WHf3S4Se4 (R3m)

WHf3S4Se4 was built from WSn3S4Se4 (R3m; itself made from SnS2 by substitution) by replacing Sn by Hf.

How was it computed?
r2SCAN: meta-GGA DFT (VASP), gave the structure
PBEsol: plane-wave DFT (GPAW), relaxed for itself
SevenNet-l3i5: machine-learned potential, relaxed for itself

Computing times, on virtual CPUs of a shared Intel Xeon server
Method | k-points | One run
r2SCAN (VASP) | 6×6×6 | not given
PBEsol (GPAW) | 6×6×6 | 2.7 min on 4 CPUs
HSE06 (VASP) | 3×3×3 | not given
SevenNet-l3i5 | n/a | under 1 s on 1 CPU
One run is the wall time to compute the 12-atom cell from scratch, at fixed geometry with those k-points, plus any analysis of its bands, orbitals and charges, which differs between methods.

The formation energy's elemental references include the S8 molecule. Optical values are for the mean permittivity over polarisations, from direct transitions, broadened by 0.1 eV or more, and lack excitons, local fields and phonons. They have a k-mesh of their own (8×8×8), which can leave them a few per cent off. Free electrons have Gaussian fillings of 0.2 eV here, and an assumed damping of 0.1 eV. In tests on known metals, the reflectance of orange or red light was typically 5 points off, but up to 30 in coloured ones such as copper and gold. In tests on known crystals, the index and extinction at 193 nm were typically 0.1 off, and at times 0.6.

Where are the atoms?
data_WHf3S4Se4
_symmetry_space_group_name_H-M 'R3m'
_symmetry_Int_Tables_number 160
_cell_length_a 7.436
_cell_length_b 7.436
_cell_length_c 17.329
_cell_angle_alpha 90
_cell_angle_beta 90
_cell_angle_gamma 120
loop_
_atom_site_label
_atom_site_fract_x
_atom_site_fract_y
_atom_site_fract_z
S1 0.1757 0.3513 0.2104
S2 0 0 0.3771
Se1 0.333 0.1665 0.0373
Se2 0 0 0.8793
Hf1 0.0079 0.504 0.1261
W1 0 0 0.6221

What does the calculation predict?
Formation energy (eV/atom): r2SCAN gives −1.314, PBEsol gives −1.154, SevenNet-l3i5 gives −1.144
Volume per atom (Å³): r2SCAN gives 23.05, PBEsol gives 21.93, SevenNet-l3i5 gives 23.61
Reflectance at 589 nm (%): r2SCAN gives 30.8, PBEsol gives 36.8
Refractive index at 589 nm: r2SCAN gives 3.21, PBEsol gives 3.12
Extinction coefficient at 193 nm: r2SCAN gives 1.71, PBEsol gives 1.93
Bulk modulus (GPa): SevenNet-l3i5 gives 39

It has no band gap in r2SCAN.

What is known of its stability?
At 0 K, SevenNet-l3i5 finds no imaginary vibration at the zone centre.